Relaxed structures: InMnGaF6

One point defect at a time was put into InMnGaF6: F interstitial; Li interstitial; H interstitial. The perfect cell has 27 atoms. Its lattice was held, and the atoms relaxed.

InMnGaF6 (P312), spin-polarized, relaxed in r2SCAN:
{"group": "P312", "cell": {"a": 5.423, "c": 5.829}, "sites": [["F", "6l", 0.0591, 0.363, 0.1837], ["Ga", "1c", "1/3", "2/3", 0], ["In", "1f", "2/3", "1/3", 0.5], ["Mn", "1a", 0, 0, 0]]}

A neutral F interstitial in InMnGaF6 (P312), 27-atom cell, spin-polarized, relaxed in r2SCAN:
28
Lattice="2.7117 4.6967 -5.8289 2.7117 -4.6967 -5.8289 -5.4233 0 -5.8289" pbc="T T T"
F -0.844 -1.48 -12.262
F 1.709 0.148 -12.179
F -0.849 1.398 -12.072
Ga -0.013 -3.077 -11.67
Mn 0.074 0.031 -10.739
F -1.454 -3.543 -10.491
F -2.422 2.97 -10.5
F 0.715 -1.871 -10.384
F -2.196 0.23 -10.354
F 3.796 0.581 -10.416
F 1.306 1.776 -10.351
In -3.118 -1.614 -8.948
F 0.022 0.152 -8.7
In -0.029 3.423 -8.695
In 3.143 -1.645 -8.493
F 2.263 0.153 -7.17
F -0.719 -1.851 -7.093
F -1.35 1.776 -7.133
F 2.432 2.964 -7.081
F -3.79 0.541 -7.033
F 1.484 -3.494 -6.949
Mn -0.104 0.007 -6.712
Ga 2.737 1.464 -5.886
Ga -0.002 -3.062 -5.776
Mn 2.684 4.633 -5.829
F 0.871 1.393 -5.563
F -1.655 0.141 -5.306
F 0.801 -1.446 -5.204

A neutral F interstitial in InMnGaF6 (P312), 27-atom cell, spin-polarized, relaxed in PBEsol:
28
Lattice="2.7143 4.7013 -5.7654 2.7143 -4.7013 -5.7654 -5.4286 0 -5.7654" pbc="T T T"
F -0.833 -1.479 -12.108
F 1.698 0.15 -12.077
F -0.832 1.401 -11.943
Ga -0.015 -3.085 -11.516
Mn 0.069 0.018 -10.636
F -2.428 3.015 -10.386
F -1.447 -3.553 -10.326
F 3.813 0.545 -10.31
F 0.744 -1.85 -10.246
F -2.203 0.26 -10.221
F 1.309 1.759 -10.225
In -3.109 -1.612 -8.8
F 0.012 0.162 -8.615
In -0.033 3.403 -8.62
In 3.136 -1.654 -8.462
F 2.263 0.17 -7.12
F -1.368 1.753 -7.063
F -0.726 -1.838 -7.036
F 2.456 2.981 -7.037
F 1.489 -3.525 -6.898
F -3.818 0.51 -6.932
Mn -0.109 0.013 -6.636
Ga 2.741 1.474 -5.835
Mn 2.671 4.656 -5.766
Ga -0.007 -3.067 -5.724
F 0.865 1.407 -5.503
F -1.642 0.143 -5.204
F 0.801 -1.461 -5.142

A neutral Li interstitial in InMnGaF6 (P312), 27-atom cell, spin-polarized, relaxed in r2SCAN:
28
Lattice="2.7117 4.6967 -5.8289 2.7117 -4.6967 -5.8289 -5.4233 0 -5.8289" pbc="T T T"
Mn 0.07 0.095 -17.105
F 1.759 0.171 -12.596
F -0.724 -1.677 -12.477
F -1.533 1.148 -12.418
Ga 2.667 1.532 -11.657
Ga 0.095 -3.097 -11.519
Mn -0.07 -0.013 -11.406
F 1.04 1.595 -10.655
Li -2.392 1.592 -10.571
F 0.852 -1.715 -10.473
F 3.555 0.362 -10.458
F -1.4 -3.192 -10.304
F -1.903 3.274 -10.045
F -1.485 0.156 -9.89
In 0.057 3.245 -8.768
In 2.759 -2.065 -8.674
In -2.701 -1.514 -8.684
F 1.565 -0.278 -7.634
Ga 2.27 1.636 -7.51
F -0.742 -1.839 -7.045
F -1.174 1.471 -6.927
F 2.45 3.439 -6.873
F 1.583 -3.276 -6.802
F -3.582 0.335 -6.661
Mn 0 -0.085 -6.131
F 1.439 1.362 -5.696
F 0.611 -1.64 -4.899
F -1.637 0.264 -4.74

A neutral Li interstitial in InMnGaF6 (P312), 27-atom cell, spin-polarized, relaxed in PBEsol:
28
Lattice="2.7143 4.7013 -5.7654 2.7143 -4.7013 -5.7654 -5.4286 0 -5.7654" pbc="T T T"
Mn 0.078 0.099 -16.971
F -0.688 -1.656 -12.385
F 1.768 0.164 -12.445
F -1.444 1.171 -12.253
Ga 2.677 1.535 -11.487
Ga 0.099 -3.109 -11.436
Mn -0.068 -0.024 -11.243
F 0.844 -1.727 -10.357
F 1.075 1.515 -10.441
Li -2.37 1.596 -10.447
F 3.612 0.361 -10.305
F -1.434 -3.215 -10.241
F -1.982 3.321 -9.954
F -1.499 0.119 -9.779
In 2.774 -2.026 -8.638
In -2.75 -1.545 -8.577
In 0.008 3.32 -8.607
F 1.511 -0.263 -7.602
Ga 2.331 1.617 -7.477
F -0.777 -1.84 -6.915
F -1.147 1.464 -6.889
F 2.354 3.473 -6.788
F 1.589 -3.272 -6.722
F -3.604 0.335 -6.668
Mn 0.025 -0.085 -6.068
F 1.466 1.317 -5.602
F 0.618 -1.622 -4.799
F -1.636 0.267 -4.706

A neutral H interstitial in InMnGaF6 (P312), 27-atom cell, spin-polarized, relaxed in r2SCAN:
28
Lattice="2.7117 4.6967 -5.8289 2.7117 -4.6967 -5.8289 -5.4233 0 -5.8289" pbc="T T T"
F -0.764 -1.643 -12.747
F 1.635 0.098 -12.231
F -0.895 1.109 -12.23
Ga 2.718 1.534 -11.684
Ga -2.679 1.375 -11.622
Mn -0.131 -0.507 -11.303
H 0.593 -1.987 -10.878
F -1.558 -3.39 -10.733
F -2.127 -0.067 -10.5
F 1.411 2.093 -10.51
F -2.162 2.825 -10.501
F 3.661 0.352 -10.447
F 0.433 -0.13 -9.589
In -3.013 -1.834 -8.881
In 2.414 -1.421 -8.902
In 0.106 3.19 -8.933
F -0.555 -1.873 -7.16
F -1.261 1.333 -7.189
F -3.757 0.232 -7.101
F 1.983 0.178 -7.104
F 1.421 -3.677 -7.011
F 2.383 2.788 -7.013
Mn 0.003 -0.1 -6.223
Ga -2.766 1.419 -6.073
Mn 2.653 4.514 -5.843
F 1.038 -1.674 -5.189
F 1.003 1.355 -5.089
F -1.79 0.171 -5.04

A neutral H interstitial in InMnGaF6 (P312), 27-atom cell, spin-polarized, relaxed in PBEsol:
28
Lattice="2.7143 4.7013 -5.7654 2.7143 -4.7013 -5.7654 -5.4286 0 -5.7654" pbc="T T T"
F -0.78 -1.651 -12.662
F -0.923 1.127 -12.202
F 1.617 0.114 -12.129
Ga -2.688 1.399 -11.533
Ga 2.711 1.532 -11.523
Mn -0.162 -0.517 -11.22
H 0.611 -1.999 -10.788
F -1.566 -3.429 -10.59
F -2.103 -0.042 -10.417
F -2.167 2.856 -10.408
F 3.684 0.331 -10.325
F 1.414 2.067 -10.328
F 0.419 -0.18 -9.522
In 2.433 -1.466 -8.827
In 0.082 3.2 -8.78
In -2.945 -1.83 -8.709
F -0.583 -1.837 -7.05
F 1.933 0.201 -7.05
F -1.217 1.286 -7.107
F -3.734 0.219 -7.025
F 2.343 2.842 -6.969
F 1.42 -3.66 -6.943
Mn 0.02 -0.112 -6.107
Ga -2.742 1.418 -5.983
Mn 2.661 4.54 -5.791
F 1.026 -1.663 -5.094
F 0.993 1.358 -5.013
F -1.759 0.164 -4.932
